Relaxed structures: Zn2Si

Biaxial strain was applied to Zn2Si in the (001) plane. Positive strain is tensile. The atoms and the rest of the lattice relaxed, so that the only stress is the imposed one.

Zn2Si (Fm-3m), relaxed in LDA (our DFT code):
{"group": "Fm-3m", "cell": {"a": 5.747}, "sites": [["Si", "4a", 0, 0, 0], ["Zn", "8c", 0.25, 0.25, 0.25]]}

Zn2Si (Fm-3m), relaxed in HSE12s (our DFT code):
{"group": "Fm-3m", "cell": {"a": 5.928}, "sites": [["Si", "4a", 0, 0, 0], ["Zn", "8c", 0.25, 0.25, 0.25]]}

Zn2Si (Fm-3m), -2% biaxial strain in the (001) plane, relaxed in r2SCAN (our DFT code):
{"group": "I4/mmm", "cell": {"a": 4.046, "c": 5.979}, "sites": [["Si", "2a", 0, 0, 0], ["Zn", "4d", 0, 0.5, 0.25]]}

Zn2Si (Fm-3m), -2% biaxial strain in the (001) plane, relaxed in PBEsol (GPAW):
{"group": "I4/mmm", "cell": {"a": 4.028, "c": 5.965}, "sites": [["Si", "2a", 0, 0, 0], ["Zn", "4d", 0, 0.5, 0.25]]}

Zn2Si (Fm-3m), -2% biaxial strain in the (001) plane, relaxed in LDA (our DFT code):
{"group": "I4/mmm", "cell": {"a": 3.983, "c": 5.904}, "sites": [["Si", "2a", 0, 0, 0], ["Zn", "4d", 0, 0.5, 0.25]]}

Zn2Si (Fm-3m), -2% biaxial strain in the (001) plane, relaxed in OFR2 (VASP):
{"group": "I4/mmm", "cell": {"a": 4.028, "c": 5.951}, "sites": [["Si", "2a", 0, 0, 0], ["Zn", "4d", 0, 0.5, 0.25]]}

Zn2Si (Fm-3m), -2% biaxial strain in the (001) plane, relaxed in r2SCAN+D4 (VASP):
{"group": "I4/mmm", "cell": {"a": 4.031, "c": 5.956}, "sites": [["Si", "2a", 0, 0, 0], ["Zn", "4d", 0, 0.5, 0.25]]}

Zn2Si (Fm-3m), -2% biaxial strain in the (001) plane, relaxed in HSE06 (our DFT code):
{"group": "I4/mmm", "cell": {"a": 4.094, "c": 6.018}, "sites": [["Si", "2a", 0, 0, 0], ["Zn", "4d", 0, 0.5, 0.25]]}

Zn2Si (Fm-3m), -2% biaxial strain in the (001) plane, relaxed in HSE12s (our DFT code):
{"group": "I4/mmm", "cell": {"a": 4.107, "c": 6.033}, "sites": [["Si", "2a", 0, 0, 0], ["Zn", "4d", 0, 0.5, 0.25]]}

Zn2Si (Fm-3m), -1% biaxial strain in the (001) plane, relaxed in r2SCAN (our DFT code):
{"group": "I4/mmm", "cell": {"a": 4.088, "c": 5.92}, "sites": [["Si", "2a", 0, 0, 0], ["Zn", "4d", 0, 0.5, 0.25]]}

Zn2Si (Fm-3m), -1% biaxial strain in the (001) plane, relaxed in PBEsol (GPAW):
{"group": "I4/mmm", "cell": {"a": 4.069, "c": 5.884}, "sites": [["Si", "2a", 0, 0, 0], ["Zn", "4d", 0, 0.5, 0.25]]}

Zn2Si (Fm-3m), -1% biaxial strain in the (001) plane, relaxed in LDA (our DFT code):
{"group": "I4/mmm", "cell": {"a": 4.023, "c": 5.826}, "sites": [["Si", "2a", 0, 0, 0], ["Zn", "4d", 0, 0.5, 0.25]]}

Zn2Si (Fm-3m), -1% biaxial strain in the (001) plane, relaxed in OFR2 (VASP):
{"group": "I4/mmm", "cell": {"a": 4.069, "c": 5.896}, "sites": [["Si", "2a", 0, 0, 0], ["Zn", "4d", 0, 0.5, 0.25]]}

Zn2Si (Fm-3m), -1% biaxial strain in the (001) plane, relaxed in r2SCAN+D4 (VASP):
{"group": "I4/mmm", "cell": {"a": 4.072, "c": 5.897}, "sites": [["Si", "2a", 0, 0, 0], ["Zn", "4d", 0, 0.5, 0.25]]}

Zn2Si (Fm-3m), -1% biaxial strain in the (001) plane, relaxed in HSE06 (our DFT code):
{"group": "I4/mmm", "cell": {"a": 4.136, "c": 5.963}, "sites": [["Si", "2a", 0, 0, 0], ["Zn", "4d", 0, 0.5, 0.25]]}

Zn2Si (Fm-3m), -1% biaxial strain in the (001) plane, relaxed in HSE12s (our DFT code):
{"group": "I4/mmm", "cell": {"a": 4.149, "c": 5.982}, "sites": [["Si", "2a", 0, 0, 0], ["Zn", "4d", 0, 0.5, 0.25]]}

Zn2Si (Fm-3m), +1% biaxial strain in the (001) plane, relaxed in r2SCAN (our DFT code):
{"group": "I4/mmm", "cell": {"a": 4.17, "c": 5.768}, "sites": [["Si", "2a", 0, 0, 0], ["Zn", "4d", 0, 0.5, 0.25]]}

Zn2Si (Fm-3m), +1% biaxial strain in the (001) plane, relaxed in PBEsol (GPAW):
{"group": "I4/mmm", "cell": {"a": 4.151, "c": 5.747}, "sites": [["Si", "2a", 0, 0, 0], ["Zn", "4d", 0, 0.5, 0.25]]}

Zn2Si (Fm-3m), +1% biaxial strain in the (001) plane, relaxed in LDA (our DFT code):
{"group": "I4/mmm", "cell": {"a": 4.105, "c": 5.675}, "sites": [["Si", "2a", 0, 0, 0], ["Zn", "4d", 0, 0.5, 0.25]]}

Zn2Si (Fm-3m), +1% biaxial strain in the (001) plane, relaxed in OFR2 (VASP):
{"group": "I4/mmm", "cell": {"a": 4.151, "c": 5.741}, "sites": [["Si", "2a", 0, 0, 0], ["Zn", "4d", 0, 0.5, 0.25]]}

Zn2Si (Fm-3m), +1% biaxial strain in the (001) plane, relaxed in r2SCAN+D4 (VASP):
{"group": "I4/mmm", "cell": {"a": 4.155, "c": 5.744}, "sites": [["Si", "2a", 0, 0, 0], ["Zn", "4d", 0, 0.5, 0.25]]}

Zn2Si (Fm-3m), +1% biaxial strain in the (001) plane, relaxed in HSE06 (our DFT code):
{"group": "I4/mmm", "cell": {"a": 4.219, "c": 5.853}, "sites": [["Si", "2a", 0, 0, 0], ["Zn", "4d", 0, 0.5, 0.25]]}

Zn2Si (Fm-3m), +1% biaxial strain in the (001) plane, relaxed in HSE12s (our DFT code):
{"group": "I4/mmm", "cell": {"a": 4.233, "c": 5.873}, "sites": [["Si", "2a", 0, 0, 0], ["Zn", "4d", 0, 0.5, 0.25]]}

Zn2Si (Fm-3m), +2% biaxial strain in the (001) plane, relaxed in r2SCAN (our DFT code):
{"group": "I4/mmm", "cell": {"a": 4.212, "c": 5.691}, "sites": [["Si", "2a", 0, 0, 0], ["Zn", "4d", 0, 0.5, 0.25]]}

Zn2Si (Fm-3m), +2% biaxial strain in the (001) plane, relaxed in PBEsol (GPAW):
{"group": "I4/mmm", "cell": {"a": 4.192, "c": 5.657}, "sites": [["Si", "2a", 0, 0, 0], ["Zn", "4d", 0, 0.5, 0.25]]}

Zn2Si (Fm-3m), +2% biaxial strain in the (001) plane, relaxed in LDA (our DFT code):
{"group": "I4/mmm", "cell": {"a": 4.145, "c": 5.588}, "sites": [["Si", "2a", 0, 0, 0], ["Zn", "4d", 0, 0.5, 0.25]]}

Zn2Si (Fm-3m), +2% biaxial strain in the (001) plane, relaxed in OFR2 (VASP):
{"group": "I4/mmm", "cell": {"a": 4.193, "c": 5.645}, "sites": [["Si", "2a", 0, 0, 0], ["Zn", "4d", 0, 0.5, 0.25]]}

Zn2Si (Fm-3m), +2% biaxial strain in the (001) plane, relaxed in r2SCAN+D4 (VASP):
{"group": "I4/mmm", "cell": {"a": 4.196, "c": 5.666}, "sites": [["Si", "2a", 0, 0, 0], ["Zn", "4d", 0, 0.5, 0.25]]}

Zn2Si (Fm-3m), +2% biaxial strain in the (001) plane, relaxed in HSE06 (our DFT code):
{"group": "I4/mmm", "cell": {"a": 4.261, "c": 5.771}, "sites": [["Si", "2a", 0, 0, 0], ["Zn", "4d", 0, 0.5, 0.25]]}

Zn2Si (Fm-3m), +2% biaxial strain in the (001) plane, relaxed in HSE12s (our DFT code):
{"group": "I4/mmm", "cell": {"a": 4.275, "c": 5.801}, "sites": [["Si", "2a", 0, 0, 0], ["Zn", "4d", 0, 0.5, 0.25]]}

Zn2Si (Fm-3m), +2% biaxial strain in the (001) plane, other dimensions held, relaxed in r2SCAN (our DFT code):
{"group": "I4/mmm", "cell": {"a": 4.212, "c": 5.839}, "sites": [["Si", "2a", 0, 0, 0], ["Zn", "4d", 0, 0.5, 0.25]]}

Zn2Si (Fm-3m), +2% biaxial strain in the (001) plane, other dimensions held, relaxed in PBEsol (GPAW):
{"group": "I4/mmm", "cell": {"a": 4.192, "c": 5.812}, "sites": [["Si", "2a", 0, 0, 0], ["Zn", "4d", 0, 0.5, 0.25]]}

Zn2Si (Fm-3m), +2% biaxial strain in the (001) plane, other dimensions held, relaxed in LDA (our DFT code):
{"group": "I4/mmm", "cell": {"a": 4.145, "c": 5.748}, "sites": [["Si", "2a", 0, 0, 0], ["Zn", "4d", 0, 0.5, 0.25]]}

Zn2Si (Fm-3m), +2% biaxial strain in the (001) plane, other dimensions held, relaxed in OFR2 (VASP):
{"group": "I4/mmm", "cell": {"a": 4.193, "c": 5.813}, "sites": [["Si", "2a", 0, 0, 0], ["Zn", "4d", 0, 0.5, 0.25]]}

Zn2Si (Fm-3m), +2% biaxial strain in the (001) plane, other dimensions held, relaxed in r2SCAN+D4 (VASP):
{"group": "I4/mmm", "cell": {"a": 4.196, "c": 5.817}, "sites": [["Si", "2a", 0, 0, 0], ["Zn", "4d", 0, 0.5, 0.25]]}

Zn2Si (Fm-3m), +2% biaxial strain in the (001) plane, other dimensions held, relaxed in HSE06 (our DFT code):
{"group": "I4/mmm", "cell": {"a": 4.261, "c": 5.908}, "sites": [["Si", "2a", 0, 0, 0], ["Zn", "4d", 0, 0.5, 0.25]]}

Zn2Si (Fm-3m), +2% biaxial strain in the (001) plane, other dimensions held, relaxed in HSE12s (our DFT code):
{"group": "I4/mmm", "cell": {"a": 4.275, "c": 5.927}, "sites": [["Si", "2a", 0, 0, 0], ["Zn", "4d", 0, 0.5, 0.25]]}
